Relaxed structures: AlGa3PAs2Sb

In AlGa3PAs2Sb, every Al atom was replaced by B or In. Each began in the structure of AlGa3PAs2Sb, and the atoms and the lattice relaxed within its symmetry.

Ga3BPAs2Sb (P1), relaxed in PBEsol (VASP):
8
Lattice="-2.7549 2.7305 5.4346 2.7726 -2.7925 5.4746 2.7324 2.77 -5.4658" pbc="T T T"
B 3.999 1.388 -1.456
Sb 5.338 0.14 -0.091
As 2.89 2.586 -0.14
Ga 1.42 1.47 1.441
As 2.592 -0.189 2.824
P 0.155 2.901 2.827
Ga -1.274 1.335 4.029
Ga 1.376 1.21 6.896

Ga3BPAs2Sb (P1), relaxed in r2SCAN (VASP):
8
Lattice="-2.7629 2.7377 5.4522 2.7786 -2.799 5.4908 2.7423 2.7784 -5.4829" pbc="T T T"
B 4.013 1.393 -1.46
Sb 5.36 0.135 -0.09
As 2.896 2.597 -0.137
Ga 1.424 1.474 1.443
As 2.603 -0.182 2.829
P 0.151 2.906 2.832
Ga -1.277 1.336 4.045
Ga 1.375 1.219 6.915

InGa3PAs2Sb (P1), relaxed in PBEsol (VASP):
8
Lattice="-2.9128 2.9248 5.8185 2.9042 -2.8952 5.7993 2.9223 2.9047 -5.8036" pbc="T T T"
In 4.268 1.493 -1.522
Ga 1.478 1.571 1.527
As 2.986 0.081 2.851
P -0.064 2.849 2.859
Ga -1.351 1.438 4.275
As -0.075 0.087 5.871
Sb -2.838 2.852 5.873
Ga 1.42 1.371 7.336

InGa3PAs2Sb (P1), relaxed in r2SCAN (VASP):
8
Lattice="-2.9207 2.9335 5.8371 2.9121 -2.9031 5.8176 2.9299 2.9123 -5.8219" pbc="T T T"
In 4.28 1.499 -1.527
Ga 1.484 1.573 1.531
As 2.996 0.082 2.86
P -0.066 2.855 2.868
Ga -1.357 1.441 4.292
As -0.075 0.089 5.89
Sb -2.846 2.862 5.891
Ga 1.423 1.377 7.358
